Computed properties of Sb2CS (R3m)

Sb2CS was built from In2CS (R3m; itself made from InP by substitution) by replacing In by Sb.

VASP relaxed the cell in PBEsol, with PBE PAW potentials (C, S, Sb), a 520 eV cutoff, Gaussian smearing of 0.1 eV. A copy was also relaxed with the machine-learned potential PET-MAD-S 1.6 and PBE (GPAW).

Computing times, on virtual CPUs of a shared server
Method | k-points | One run
PBEsol (VASP) | 11×11×11 | not given
PBE (GPAW) | 11×11×11 | 3.2 min on 6 CPUs
HSE06+D3(BJ) (VASP) | 6×6×6 | not given
PET-MAD-S 1.6 | n/a | under 1 s on 1 CPU
One run is the wall time to compute the 4-atom cell from scratch, at fixed geometry with those k-points, plus any analysis of its bands, orbitals and charges, which differs between methods.

The cell's proportions changed by 28% as it relaxed. A machine-learned potential finds that this structure, once disturbed, distorts and gains at least 5 meV per atom. The density of states is a broadened average over interpolated bands, and can be 20% or more from the value at the Fermi level itself. The formation energy's elemental references include diamond-cubic C and the S8 molecule. The Fermi velocity is from interpolated bands, which at times puts it 10 to 20% too low.

The crystal is trigonal (R3m). Its primitive cell in extended XYZ format, in Å:
4
Lattice="1.7351 3.0053 0 -1.7351 3.0053 0 0 -2.0036 7.7456" pbc="T T T"
C 0 4.007 4.856
S 0 2.004 1.424
Sb 0 4.007 7.214
Sb 0 2.004 3.933

Formation energy (eV/atom): PBEsol gives 0.671, PET-MAD-S 1.6 gives 0.732
Volume per atom (Å³): PBEsol gives 20.20, PET-MAD-S 1.6 gives 20.51, PBE gives 20.95
Density of states at E_F (states/eV per atom): PBEsol gives 0.29, PBE gives 0.31
Highest phonon at Γ (cm⁻¹): PBEsol gives 515, PET-MAD-S 1.6 gives 543
Mean Fermi velocity (10⁵ m/s): PBEsol gives 7.7, PBE gives 7.4

It has no band gap in PBEsol, and the states at the Fermi level are mainly Sb p and S p.

At 0 K, PBEsol finds no imaginary vibration at the zone centre, though PET-MAD-S 1.6 finds it unstable against strain. In PBEsol it is unstable against its elements.